Relaxed structures: Ba5TaN4F2

One point defect at a time was put into Ba5TaN4F2: Ba vacancy (4-fold site); N interstitial. The perfect cell has 36 atoms. Its lattice was held, and the atoms relaxed.

Ba5TaN4F2 (Amm2), relaxed in r2SCAN:
{"group": "Amm2", "cell": {"a": 7.936, "b": 10.393, "c": 6.356}, "sites": [["Ba", "2b", 0.5, 0, 0.9817], ["Ba", "8f", 0.2244, 0.1781, 0.5127], ["F", "4e", 0.5, 0.2407, 0.2427], ["N", "4c", 0.1996, 0, 0.821], ["N", "4d", 0, 0.1551, 0.1814], ["Ta", "2a", 0, 0, 0.0028]]}

Ba5TaN4F2 (Amm2), relaxed in PBEsol:
{"group": "Amm2", "cell": {"a": 7.844, "b": 10.283, "c": 6.288}, "sites": [["Ba", "2b", 0.5, 0, 0.9919], ["Ba", "8f", 0.2245, 0.178, 0.5143], ["F", "4e", 0.5, 0.2316, 0.2336], ["N", "4c", 0.202, 0, 0.8204], ["N", "4d", 0, 0.1571, 0.1826], ["Ta", "2a", 0, 0, 0.0037]]}

A neutral Ba vacancy (4-fold site) in Ba5TaN4F2 (Amm2), 36-atom cell, relaxed in r2SCAN:
35
Lattice="-7.9359 5.1963 -3.1778 7.9359 5.1963 3.1778 7.9359 0 -6.3556" pbc="T T T"
N 2.491 5.196 -8.333
Ba 2.203 3.383 -6.478
Ba 2.203 7.01 -6.478
Ba 5.78 3.221 -6.447
Ba 5.78 7.172 -6.447
F 0.02 2.947 -4.74
F 0.02 7.445 -4.74
F 7.936 2.944 -4.616
F 7.936 7.449 -4.616
N 3.986 3.583 -4.287
N 11.838 3.573 -4.296
N 3.986 6.809 -4.287
N 11.838 6.819 -4.296
Ba 5.77 1.844 -3.279
Ba 2.238 1.871 -3.288
Ba 2.238 8.522 -3.288
Ba 5.77 8.548 -3.279
Ba 7.904 5.196 -3.237
Ta -3.908 5.196 -3.143
Ta 4.003 5.196 -3.141
Ta 11.791 5.196 -3.148
Ba 0.028 5.196 -3.036
N -2.328 5.196 -1.973
N 2.44 5.196 -1.964
N 5.616 5.196 -2.012
N 10.155 5.196 -2.044
N 13.253 5.196 -1.887
F 0.009 2.69 -1.791
F 0.009 7.703 -1.791
N 4.033 1.621 -1.12
N 4.033 8.772 -1.12
Ba 2.128 3.197 -0.092
Ba 5.71 3.335 -0.079
Ba 5.71 7.057 -0.079
Ba 2.128 7.195 -0.092

A neutral Ba vacancy (4-fold site) in Ba5TaN4F2 (Amm2), 36-atom cell, relaxed in PBEsol:
35
Lattice="-7.8445 5.1415 -3.1442 7.8445 5.1415 3.1442 7.8445 0 -6.2884" pbc="T T T"
N 2.452 5.142 -8.235
Ba 5.706 3.194 -6.381
Ba 2.169 3.345 -6.407
Ba 2.169 6.938 -6.407
Ba 5.706 7.089 -6.381
F 0.014 2.898 -4.694
F 0.014 7.385 -4.694
F 7.844 2.947 -4.584
F 7.844 7.336 -4.584
N 3.932 3.531 -4.251
N 11.705 3.521 -4.261
N 3.932 6.752 -4.251
N 11.705 6.762 -4.261
Ba 2.202 1.849 -3.246
Ba 5.701 1.827 -3.248
Ba 7.813 5.142 -3.185
Ba 2.202 8.434 -3.246
Ba 5.701 8.456 -3.248
Ta -3.858 5.142 -3.108
Ta 3.946 5.142 -3.107
Ta 11.665 5.142 -3.115
Ba 0.027 5.142 -3.035
N 5.552 5.142 -1.976
N 10.042 5.142 -1.999
N -2.282 5.142 -1.935
N 2.386 5.142 -1.929
N 13.138 5.142 -1.874
F 0.008 2.68 -1.765
F 0.008 7.603 -1.765
N 3.989 1.619 -1.116
N 3.989 8.664 -1.116
Ba 2.116 3.171 -0.092
Ba 5.656 3.302 -0.074
Ba 5.656 6.981 -0.074
Ba 2.116 7.113 -0.092

A neutral N interstitial in Ba5TaN4F2 (Amm2), 36-atom cell, relaxed in r2SCAN:
37
Lattice="-7.9359 5.1963 -3.1778 7.9359 5.1963 3.1778 7.9359 0 -6.3556" pbc="T T T"
N 2.456 5.54 -8.15
Ba 2.071 3.453 -6.332
Ba 5.751 3.233 -6.189
Ba 5.654 6.995 -6.24
Ba 2.098 7.216 -6.122
Ba 7.98 10.058 -5.955
F 0.016 5.322 -5.866
N 7.892 7.482 -4.646
F 7.931 3.13 -4.479
F -0.043 7.874 -4.459
F 0.044 2.934 -4.294
N 4.136 3.693 -4.103
N 11.84 3.694 -4.126
N 3.807 6.884 -4.07
N 11.88 6.886 -4.115
Ba 2.313 2.065 -3.071
Ba 0.014 5.46 -3.12
Ba 5.947 8.554 -3.145
Ba 5.867 1.88 -3.025
Ta 3.941 5.268 -2.951
Ta 11.875 5.297 -2.971
Ba 7.905 5.398 -2.984
Ba 2.297 8.732 -3.003
Ta -3.916 5.264 -2.938
N -2.26 5.019 -1.882
N 2.294 4.955 -1.899
N 13.499 5.345 -1.867
N 10.295 5.344 -1.799
N 5.495 5.452 -1.758
F -0.03 8.114 -1.581
F 0.049 1.913 -1.249
N 4.144 1.661 -0.926
N 3.792 8.853 -0.838
Ba 5.654 3.578 0.116
Ba 2.151 6.884 0.146
Ba 2.159 3.125 0.173
Ba 5.688 7.306 0.159

A neutral N interstitial in Ba5TaN4F2 (Amm2), 36-atom cell, relaxed in PBEsol:
37
Lattice="-7.8445 5.1415 -3.1442 7.8445 5.1415 3.1442 7.8445 0 -6.2884" pbc="T T T"
N 2.406 5.471 -8.061
Ba 2.039 3.42 -6.266
Ba 5.594 6.93 -6.167
Ba 5.682 3.209 -6.128
Ba 2.075 7.134 -6.064
Ba 7.885 9.954 -5.907
F 0.013 5.264 -5.801
N 7.807 7.416 -4.594
F 7.838 3.111 -4.433
F -0.039 7.775 -4.404
F 0.043 2.907 -4.237
N 4.077 3.636 -4.068
N 11.703 3.637 -4.092
N 11.741 6.823 -4.081
N 3.778 6.825 -4.041
Ba 0.014 5.394 -3.09
Ba 5.873 8.474 -3.107
Ba 5.8 1.865 -2.998
Ba 2.282 2.033 -3.036
Ba 7.815 5.345 -2.966
Ba 2.268 8.633 -2.977
Ta -3.87 5.207 -2.907
Ta 3.899 5.212 -2.919
Ta 11.735 5.237 -2.938
N 2.259 4.911 -1.863
N -2.224 4.974 -1.842
N 10.158 5.284 -1.769
N 13.352 5.282 -1.832
N 5.455 5.386 -1.733
F -0.027 8.04 -1.559
F 0.045 1.905 -1.224
N 4.09 1.654 -0.928
N 3.764 8.74 -0.84
Ba 5.593 3.528 0.113
Ba 2.13 6.823 0.143
Ba 2.131 3.105 0.166
Ba 5.629 7.213 0.159
